Relaxed structures: WSi2

One point defect at a time was put into WSi2: Si vacancy; W vacancy; H interstitial. The perfect cell has 27 atoms. Its lattice was held, and the atoms relaxed.

A neutral H interstitial in WSi2 (P6222), 27-atom cell, relaxed in PBE (GPAW):
28
Lattice="0 7.9994 0 6.9277 -3.9997 0 -4.6184 0 -6.6511" pbc="T T T"
H -4.576 2.955 -6.611
W 1.167 -1.991 -5.513
Si -1.092 -0.631 -5.502
Si -3.45 0.643 -5.498
Si 1.153 0.684 -5.486
W -1.107 2.021 -5.497
Si 1.218 3.352 -5.497
Si -1.098 4.685 -5.498
W -3.411 6.006 -5.502
Si -3.273 3.412 -5.428
Si 0.04 -1.299 -3.284
W -2.267 0.013 -3.286
W 2.353 0 -3.316
Si 0.045 1.316 -3.277
Si -2.267 2.664 -3.286
Si 2.353 2.7 -3.288
W 0.04 3.999 -3.256
Si -2.267 5.312 -3.286
Si 2.348 5.316 -3.295
Si 5.843 -3.356 -1.074
W 3.5 -1.978 -1.075
Si 1.175 -0.647 -1.075
Si 5.667 -0.588 -1.144
Si 3.491 0.686 -1.074
W 1.226 2.009 -1.058
W 5.804 2.007 -1.07
Si 3.485 3.369 -1.07
Si 1.24 4.683 -1.086
